Trigonal Hf3SSe5 from first principles

The starting structure is that of HfSe2 (P-3m1), with 1/6 of the Se replaced by S in one ordered arrangement.

The geometry is from r2SCAN+D3(BJ) (VASP, 450 eV cutoff) under symmetry constraints. Single-point runs followed with the hybrid HSE06@PBE (GPAW) and LDA (GPAW). Values from rev-vdW-DF2 (VASP) follow a separate relaxation.

Computing times, on virtual CPUs of a shared Intel Xeon server
Method | k-points | One run
r2SCAN+D3(BJ) (VASP) | 4×4×4 | not given
r2SCAN+D3(BJ) (GPAW) | 4×4×4 | 4.9 min on 4 CPUs
rev-vdW-DF2 (VASP) | 4×4×4 | not given
LDA (GPAW) | 4×4×4 | 1.9 min on 2 CPUs
rSCAN (VASP) | 4×4×4 | not given
HSE06@PBE (GPAW) | 3×3×3 | 2.9 min on 2 CPUs
One run is the wall time to compute the 9-atom cell from scratch, at fixed geometry with those k-points, plus any analysis of its bands, orbitals and charges, which differs between methods.

The formation energy's elemental references include the S8 molecule.

Property | Method and value
Band gap (eV) | r2SCAN+D3(BJ) gives 0.91, HSE06@PBE gives 1.36, rev-vdW-DF2 gives 0.44, LDA gives 0.45
Formation energy (eV/atom) | r2SCAN+D3(BJ) gives −1.620, rev-vdW-DF2 gives −1.411
Volume per atom (Å³) | r2SCAN+D3(BJ) gives 24.66, rev-vdW-DF2 gives 24.40
Harmonic-mean electron mass (m_e) | r2SCAN+D3(BJ) gives 0.510, rev-vdW-DF2 gives 0.444, LDA gives 0.453
Harmonic-mean hole mass (m_e) | r2SCAN+D3(BJ) gives 0.35, rev-vdW-DF2 gives 0.30, LDA gives 0.25

In r2SCAN+D3(BJ) the gap is indirect; the valence edge is mainly Se p; the conduction edge is mainly Hf d.

data_Hf3SSe5
_symmetry_space_group_name_H-M 'R3'
_symmetry_Int_Tables_number 146
_cell_length_a 6.447
_cell_length_b 6.447
_cell_length_c 18.496
_cell_angle_alpha 90
_cell_angle_beta 90
_cell_angle_gamma 120
loop_
_atom_site_label
_atom_site_fract_x
_atom_site_fract_y
_atom_site_fract_z
S1 0 0 0.9242
Se1 0.3362 0.0004 0.0836
Se2 0 0 0.5812
Se3 0 0 0.2479
Hf1 0.3369 0.3332 0.332

Hf has 1 S at 2.53 and 5 Se at 2.66 to 2.67 Å.